Relaxed structures: MgZn3Se3Te

In MgZn3Se3Te, a fraction x of the Se atoms was replaced by S. Every composition used one cell of 8 atoms with 3 of these sites, and the atoms and the lattice relaxed.

MgZn3Se3Te (Amm2), relaxed in LDA (VASP):
{"group": "Amm2", "cell": {"a": 4.071, "b": 8.16, "c": 11.541}, "sites": [["Mg", "2b", 0.5, 0, 0.9988], ["Se", "2a", 0, 0, 0.8676], ["Se", "4e", 0.5, 0.2445, 0.6286], ["Te", "2a", 0, 0, 0.3747], ["Zn", "2b", 0.5, 0, 0.5106], ["Zn", "4d", 0, 0.2405, 0.7456]]}

MgZn3Se3Te (Amm2), relaxed in rMS-RPBEl (VASP):
{"group": "Amm2", "cell": {"a": 4.169, "b": 8.352, "c": 11.822}, "sites": [["Mg", "2b", 0.5, 0, 0.9969], ["Se", "2a", 0, 0, 0.8666], ["Se", "4e", 0.5, 0.2463, 0.6282], ["Te", "2a", 0, 0, 0.3765], ["Zn", "2b", 0.5, 0, 0.5113], ["Zn", "4d", 0, 0.244, 0.7461]]}

MgZn3Se2STe (Pm), relaxed in PBEsol (our DFT code):
{"group": "Pm", "cell": {"a": 7.035, "b": 4.059, "c": 7.062, "beta": 109.26}, "sites": [["Mg", "1b", 0.9928, 0.5, 0.986], ["S", "1b", 0.8724, 0.5, 0.6125], ["Se", "1a", 0.8706, 0, 0.1336], ["Se", "1b", 0.3823, 0.5, 0.1298], ["Te", "1a", 0.3744, 0, 0.6273], ["Zn", "1a", 0.5063, 0, 0.0163], ["Zn", "1a", 0.98, 0, 0.4998], ["Zn", "1b", 0.521, 0.5, 0.4947]]}

MgZn3Se2STe (Pm), relaxed in LDA (VASP):
{"group": "Pm", "cell": {"a": 6.966, "b": 4.019, "c": 6.996, "beta": 109.26}, "sites": [["Mg", "1b", 0.9927, 0.5, 0.986], ["S", "1b", 0.8727, 0.5, 0.6123], ["Se", "1a", 0.8704, 0, 0.1337], ["Se", "1b", 0.3822, 0.5, 0.13], ["Te", "1a", 0.3745, 0, 0.6272], ["Zn", "1a", 0.5058, 0, 0.016], ["Zn", "1a", 0.9803, 0, 0.5], ["Zn", "1b", 0.5213, 0.5, 0.4948]]}

MgZn3Se2STe (Pm), relaxed in rMS-RPBEl (VASP):
{"group": "Pm", "cell": {"a": 7.131, "b": 4.12, "c": 7.148, "beta": 109.01}, "sites": [["Mg", "1b", 0.9921, 0.5, 0.9855], ["S", "1b", 0.8741, 0.5, 0.6131], ["Se", "1a", 0.8684, 0, 0.1305], ["Se", "1b", 0.3808, 0.5, 0.1314], ["Te", "1a", 0.3758, 0, 0.6281], ["Zn", "1a", 0.5033, 0, 0.0171], ["Zn", "1a", 0.983, 0, 0.4971], ["Zn", "1b", 0.5225, 0.5, 0.4973]]}

MgZn3SeS2Te (Amm2), relaxed in r2SCAN (our DFT code):
{"group": "Amm2", "cell": {"a": 4.035, "b": 8.116, "c": 11.397}, "sites": [["Mg", "2b", 0.5, 0, 0.0072], ["S", "4e", 0.5, 0.243, 0.6276], ["Se", "2a", 0, 0, 0.8696], ["Te", "2a", 0, 0, 0.373], ["Zn", "2b", 0.5, 0, 0.516], ["Zn", "4d", 0, 0.2386, 0.7395]]}

MgZn3SeS2Te (Amm2), relaxed in PBEsol (our DFT code):
{"group": "Amm2", "cell": {"a": 4.007, "b": 8.078, "c": 11.338}, "sites": [["Mg", "2b", 0.5, 0, 0.0081], ["S", "4e", 0.5, 0.2419, 0.628], ["Se", "2a", 0, 0, 0.869], ["Te", "2a", 0, 0, 0.3725], ["Zn", "2b", 0.5, 0, 0.5158], ["Zn", "4d", 0, 0.2385, 0.7393]]}

MgZn3S3Te (Amm2), relaxed in r2SCAN (our DFT code):
{"group": "Amm2", "cell": {"a": 3.993, "b": 8.002, "c": 11.282}, "sites": [["Mg", "2b", 0.5, 0, 0.9982], ["S", "2a", 0, 0, 0.8687], ["S", "4e", 0.5, 0.2452, 0.6283], ["Te", "2a", 0, 0, 0.3738], ["Zn", "2b", 0.5, 0, 0.5177], ["Zn", "4d", 0, 0.2327, 0.7425]]}

MgZn3S3Te (Amm2), relaxed in PBEsol (our DFT code):
{"group": "Amm2", "cell": {"a": 3.968, "b": 7.959, "c": 11.227}, "sites": [["Mg", "2b", 0.5, 0, 0.9983], ["S", "2a", 0, 0, 0.8678], ["S", "4e", 0.5, 0.2447, 0.6288], ["Te", "2a", 0, 0, 0.3736], ["Zn", "2b", 0.5, 0, 0.5179], ["Zn", "4d", 0, 0.2327, 0.7424]]}

MgZn3S3Te (Amm2), relaxed in rMS-RPBEl (VASP):
{"group": "Amm2", "cell": {"a": 4.043, "b": 8.074, "c": 11.359}, "sites": [["Mg", "2b", 0.5, 0, 0.0002], ["S", "2a", 0, 0, 0.8712], ["S", "4e", 0.5, 0.243, 0.6284], ["Te", "2a", 0, 0, 0.3716], ["Zn", "2b", 0.5, 0, 0.5143], ["Zn", "4d", 0, 0.2296, 0.743]]}
